Relaxed structures: Sc2Pt9Zn

One point defect at a time was put into Sc2Pt9Zn: Sc vacancy; Pt vacancy (site 1 of 4); Pt vacancy (site 4 of 4). The perfect cell has 24 atoms. Its lattice was held, and the atoms relaxed.

A neutral Sc vacancy in Sc2Pt9Zn (P4/mmm), 24-atom cell, relaxed in r2SCAN:
{"group": "I4mm", "cell": {"a": 5.597, "c": 23.618}, "sites": [["Pt", "4b", 0, 0.5, 0.1668], ["Pt", "4b", 0, 0.5, 0.3343], ["Pt", "4b", 0, 0.5, 0.4987], ["Pt", "8c", 0.2454, 0.2454, 0.9164], ["Pt", "8c", 0.2457, 0.2457, 0.7526], ["Pt", "8c", 0.2496, 0.2496, 0.5811], ["Sc", "2a", 0, 0, 0.1687], ["Sc", "2a", 0, 0, 0.3357], ["Sc", "2a", 0, 0, 0.6648], ["Zn", "2a", 0, 0, 0.0004], ["Zn", "2a", 0, 0, 0.4951]]}

A neutral Sc vacancy in Sc2Pt9Zn (P4/mmm), 24-atom cell, relaxed in PBEsol:
{"group": "I4mm", "cell": {"a": 5.563, "c": 23.465}, "sites": [["Pt", "4b", 0, 0.5, 0.1668], ["Pt", "4b", 0, 0.5, 0.3342], ["Pt", "4b", 0, 0.5, 0.4988], ["Pt", "8c", 0.2457, 0.2457, 0.9162], ["Pt", "8c", 0.246, 0.246, 0.7525], ["Pt", "8c", 0.2495, 0.2495, 0.5813], ["Sc", "2a", 0, 0, 0.1686], ["Sc", "2a", 0, 0, 0.3354], ["Sc", "2a", 0, 0, 0.6653], ["Zn", "2a", 0, 0, 0.0001], ["Zn", "2a", 0, 0, 0.4953]]}

A neutral Pt vacancy (site 1 of 4) in Sc2Pt9Zn (P4/mmm), 24-atom cell, relaxed in r2SCAN:
{"group": "I4/mmm", "cell": {"a": 5.597, "c": 23.618}, "sites": [["Pt", "2a", 0, 0, 0], ["Pt", "4e", 0, 0, 0.1654], ["Pt", "4e", 0, 0, 0.3361], ["Pt", "8f", 0.25, 0.25, 0.25], ["Pt", "16m", 0.2469, 0.2469, 0.4211], ["Sc", "8g", 0, 0.5, 0.1631], ["Zn", "4c", 0, 0.5, 0]]}

A neutral Pt vacancy (site 1 of 4) in Sc2Pt9Zn (P4/mmm), 24-atom cell, relaxed in PBEsol:
{"group": "I4/mmm", "cell": {"a": 5.563, "c": 23.465}, "sites": [["Pt", "2a", 0, 0, 0], ["Pt", "4e", 0, 0, 0.1653], ["Pt", "4e", 0, 0, 0.336], ["Pt", "8f", 0.25, 0.25, 0.25], ["Pt", "16m", 0.247, 0.247, 0.4209], ["Sc", "8g", 0, 0.5, 0.1632], ["Zn", "4c", 0, 0.5, 0]]}

A neutral Pt vacancy (site 4 of 4) in Sc2Pt9Zn (P4/mmm), 24-atom cell, relaxed in r2SCAN:
23
Lattice="3.958 3.958 0 3.958 -3.958 0 0 3.958 -11.809" pbc="T T T"
Zn 3.958 0.091 -11.754
Pt 1.975 1.979 -11.767
Pt 5.941 1.979 -11.767
Zn 3.958 3.867 -11.754
Pt 1.979 3.958 -9.9
Pt 5.937 3.958 -9.9
Pt 3.958 5.937 -9.909
Sc 3.958 0.071 -7.981
Sc 3.958 3.887 -7.981
Pt 1.939 1.979 -7.927
Pt 5.977 1.979 -7.927
Pt 3.958 -1.979 -5.871
Pt 3.958 1.979 -5.941
Pt 1.979 3.958 -5.938
Pt 5.937 3.958 -5.938
Sc 3.958 0.002 -3.883
Pt 1.984 1.979 -3.91
Pt 5.932 1.979 -3.91
Sc 3.958 3.956 -3.883
Pt 3.958 -1.979 -1.884
Pt 1.979 0 -1.89
Pt 5.937 0 -1.89
Pt 3.958 1.979 -1.931

A neutral Pt vacancy (site 4 of 4) in Sc2Pt9Zn (P4/mmm), 24-atom cell, relaxed in PBEsol:
23
Lattice="3.9338 3.9338 0 3.9338 -3.9338 0 0 3.9338 -11.7325" pbc="T T T"
Zn 3.934 0.086 -11.679
Pt 1.965 1.967 -11.693
Pt 5.903 1.967 -11.693
Zn 3.934 3.848 -11.679
Pt 1.967 3.934 -9.833
Pt 5.901 3.934 -9.833
Pt 3.934 5.901 -9.84
Sc 3.934 0.075 -7.928
Pt 1.923 1.967 -7.871
Pt 5.945 1.967 -7.871
Sc 3.934 3.859 -7.928
Pt 3.934 1.967 -5.9
Pt 1.967 3.934 -5.895
Pt 5.901 3.934 -5.895
Pt 3.934 -1.967 -5.838
Sc 3.934 0.002 -3.861
Pt 1.973 1.967 -3.884
Pt 5.895 1.967 -3.884
Sc 3.934 3.932 -3.861
Pt 3.934 -1.967 -1.881
Pt 1.967 0 -1.884
Pt 5.901 0 -1.884
Pt 3.934 1.967 -1.912
